Hexagonal BaCr2Zn9 from first principles

The starting structure is that of SrCo2Al9 (P6/mmm), with Co replaced by Cr, Sr replaced by Ba, and Al replaced by Zn.

Method
VASP relaxed the atoms and the lattice in PBE, with PBE PAW potentials (Cr_pv, Zn, Ba_sv_GW), a 520 eV cutoff, Gaussian smearing of 0.1 eV and 4×4×4 k-points along the computed cell's own vectors. The spins are collinear and spin–orbit coupling is left out, so no moment has an orbital part. An atom's moment is the part within a sphere round it, so the atoms' moments needn't add up to the cell's. In a test, such moments on V to Ni lay typically 0.2 to 0.4 μB from measured ordered moments. In a test, a search of spin orders like the one below ended with antiparallel spins for three in four known antiferromagnets, and with parallel ones for seven in eight ferromagnets.

Computing times, on virtual CPUs of a shared server
Method | k-points | Work | Runs | Total CPU time
PBE (VASP) | 4×4×4 | 1 cell of 24 atoms, relaxed | 15 | 7.7 h
A total includes any relaxation, mostly from another method's geometry, and further runs for band edges, spin states, other properties or references, whose cells and meshes can differ.

A machine-learned potential finds that the relaxed structure, once disturbed, distorts and gains about 114 meV per atom or more. The atoms moved far, or the cell changed much in shape, as it relaxed. So its bonds may not be those of the starting structure. The PBE formation energy is against the pure elements, each relaxed by the same method, and has no fitted corrections. In a test on known compounds, such values lay typically 0.05 eV per atom from measured enthalpies, and over 0.18 in one case of ten.

Structure
The crystal is hexagonal (P6/mmm). Its 24-atom cell in POSCAR format:
BaCr2Zn9
1.0
0 0 -6.0305
-4.5558 -7.8909 0
-9.1116 0 0
Cr Zn Ba
4 18 2
Direct
0 0.3333 0.3333
0 0.6667 0.6667
0.5 0.3333 0.3333
0.5 0.6667 0.6667
0 0 0.5
0 0.5 0
0 0.5 0.5
0.75 0.6168 0.1916
0.75 0.8084 0.3832
0.75 0.8084 0.8084
0.75 0.1916 0.1916
0.75 0.1916 0.6168
0.75 0.3832 0.8084
0.5 0 0.5
0.5 0.5 0
0.5 0.5 0.5
0.25 0.6168 0.1916
0.25 0.8084 0.3832
0.25 0.8084 0.8084
0.25 0.1916 0.1916
0.25 0.1916 0.6168
0.25 0.3832 0.8084
0 0 0
0.5 0 0

Spin moments in μB, in the same order of atoms:
PBE: 3.29 −3.29 −3.29 3.29 0.00 0.00 0.00 0.00 0.00 0.00 0.00 0.00 0.00 0.00 0.00 0.00 0.00 0.00 0.00 0.00 0.00 0.00 0.00 0.00

Results
Net spin moment of the 24-atom cell: PBE gives 0.00 μB
Formation energy: PBE gives 0.160 eV/atom
Volume: PBE gives 18.07 Å³ per atom

In PBE the state given has antiparallel spins that cancel, and no gap or one of under 0.1 eV. Its spins started with sizes of 3 μB on Cr. The cell was doubled to hold this order. The crystal was first relaxed from a start with parallel spins, and two other patterns of signs were then tried at that geometry. The lower lay 87 meV per atom of Cr below the first state, so it was relaxed in its turn and is the one given. The first had parallel spins, with a net moment of 14.64 μB for this cell. An order that wasn't tried may lie lower. The relaxation kept the symmetry of the atoms and their starting spins. Any distortions of under 0.02 Å were then averaged out.

As the formation energy is positive, the crystal is unstable against its elements in this method.